RbScTe2 (P63/mmc)

RbScTe2 was derived from RbYTe2 (P63/mmc) by replacing Y by Sc.

Method
The geometry is from r2SCAN (VASP, 500 eV cutoff) under symmetry constraints. Single-point runs followed with the hybrid HSE06 (VASP).

Computing times, on virtual CPUs of a shared Intel Xeon server
Method | k-points | One run
r2SCAN (VASP) | 7×7×2 | not given
rSCAN (GPAW) | 7×7×2 | 14 min on 2 CPUs
HSE06 (VASP) | 4×4×1 | not given
DD-PBE0 (VASP) | 4×4×1 | not given
One run is the wall time to compute the 8-atom cell from scratch, at fixed geometry with those k-points, plus any analysis of its bands, orbitals and charges, which differs between methods. One run of DD-PBE0 (VASP) leaves out the run for its permittivity.

Spin-orbit coupling is left out of the properties listed below, though the crystal holds Te. For the thermal conductivity, force constants were fitted to randomly displaced supercells, with k-meshes of their own, for the phonons' Boltzmann equation with three-phonon, four-phonon and isotope scattering. The crystal is perfect, ordered and at its 0 K volume, and conduction and scattering by electrons are left out. With r2SCAN or PBEsol, half of about 90 measured crystals came within a fifth and nine in ten within a factor of 2, not counting the softest and most anharmonic, for which no value is given. Heat that tunnels between modes is added, by Wigner's formula. Where no program gave Born charges under r2SCAN, PBEsol's were used, which in eleven tests changed a value by up to 4%. A learned potential lacks long-range dipole forces, and is typically 10 to 25% from DFT.

Properties
Band gap (eV): r2SCAN gives 1.22, HSE06 gives 1.68
Formation energy (eV/atom): r2SCAN gives −1.479
Volume per atom (Å³): r2SCAN gives 34.38
Mean lattice thermal conductivity at 300 K (W/(m K)): r2SCAN gives 2.49

In r2SCAN the gap is indirect; the valence edge is mainly Te p; the conduction edge is mainly Sc d. LDA in the program GPAW disagrees on the band gap, giving 0.61 eV. PBEsol in the program VASP disagrees on the band gap, giving 0.73 eV.

Stability
At 0 K, r2SCAN finds no imaginary vibration at the zone centre.

Structure
The crystal is hexagonal (P63/mmc). Its primitive cell in fractional coordinates:
a, b, c = 4.331, 4.331, 16.93 Å; α, β, γ = 90°, 90°, 120°
Rb 0.3333 0.6667 0.25
Rb 0.6667 0.3333 0.75
Sc 0 0 0
Sc 0 0 0.5
Te 0.3333 0.6667 0.595
Te 0.6667 0.3333 0.405
Te 0.6667 0.3333 0.095
Te 0.3333 0.6667 0.905